Relaxed structures: Nb3W2Mo2

In Nb3W2Mo2, every W atom was replaced by Ru or Ta. Each began in the structure of Nb3W2Mo2, and the atoms and the lattice relaxed within its symmetry.

Nb3W2Mo2 (R-3m), relaxed in SG4 (VASP):
{"group": "R-3m", "cell": {"a": 4.512, "c": 19.343}, "sites": [["Mo", "6c", 0, 0, 0.286], ["Nb", "3a", 0, 0, 0], ["Nb", "6c", 0, 0, 0.144], ["W", "6c", 0, 0, 0.4273]]}

Nb3W2Mo2 (R-3m), relaxed in r2SCAN+SOC (our DFT code):
{"group": "R-3m", "cell": {"a": 4.54, "c": 19.479}, "sites": [["Mo", "6c", 0, 0, 0.286], ["Nb", "3a", 0, 0, 0], ["Nb", "6c", 0, 0, 0.1441], ["W", "6c", 0, 0, 0.4271]]}

Nb3Ru2Mo2 (R-3m), relaxed in SG4 (VASP):
{"group": "R-3m", "cell": {"a": 4.419, "c": 19.353}, "sites": [["Mo", "6c", 0, 0, 0.2873], ["Nb", "3a", 0, 0, 0], ["Nb", "6c", 0, 0, 0.1428], ["Ru", "6c", 0, 0, 0.4268]]}

Nb3Ta2Mo2 (R-3m), relaxed in SG4 (VASP):
{"group": "R-3m", "cell": {"a": 4.57, "c": 19.549}, "sites": [["Mo", "6c", 0, 0, 0.2854], ["Nb", "3a", 0, 0, 0], ["Nb", "6c", 0, 0, 0.1463], ["Ta", "6c", 0, 0, 0.425]]}

Nb3Ta2Mo2 (R-3m), held on the lattice of Nb3W2Mo2, relaxed in r2SCAN (our DFT code):
{"group": "R-3m", "cell": {"a": 4.54, "c": 19.479}, "sites": [["Mo", "6c", 0, 0, 0.2854], ["Nb", "3a", 0, 0, 0], ["Nb", "6c", 0, 0, 0.1466], ["Ta", "6c", 0, 0, 0.425]]}

Nb3Ta2Mo2 (R-3m), held on the lattice of Nb3W2Mo2, relaxed in PBEsol (our DFT code):
{"group": "R-3m", "cell": {"a": 4.511, "c": 19.332}, "sites": [["Mo", "6c", 0, 0, 0.2855], ["Nb", "3a", 0, 0, 0], ["Nb", "6c", 0, 0, 0.146], ["Ta", "6c", 0, 0, 0.4252]]}

Nb3Ta2Mo2 (R-3m), held on the lattice of Nb3W2Mo2, relaxed in SG4 (VASP):
{"group": "R-3m", "cell": {"a": 4.512, "c": 19.343}, "sites": [["Mo", "6c", 0, 0, 0.2855], ["Nb", "3a", 0, 0, 0], ["Nb", "6c", 0, 0, 0.146], ["Ta", "6c", 0, 0, 0.4253]]}

Nb3Ta2Mo2 (R-3m), held on the lattice of Nb3W2Mo2, relaxed in r2SCAN+SOC (our DFT code):
{"group": "R-3m", "cell": {"a": 4.54, "c": 19.479}, "sites": [["Mo", "6c", 0, 0, 0.2855], ["Nb", "3a", 0, 0, 0], ["Nb", "6c", 0, 0, 0.1466], ["Ta", "6c", 0, 0, 0.425]]}

Nb3Ta2Mo2 (R-3m), held on the lattice of Nb3W2Mo2, relaxed in HSE06 (our DFT code):
{"group": "R-3m", "cell": {"a": 4.518, "c": 19.429}, "sites": [["Mo", "6c", 0, 0, 0.2853], ["Nb", "3a", 0, 0, 0], ["Nb", "6c", 0, 0, 0.1475], ["Ta", "6c", 0, 0, 0.4245]]}
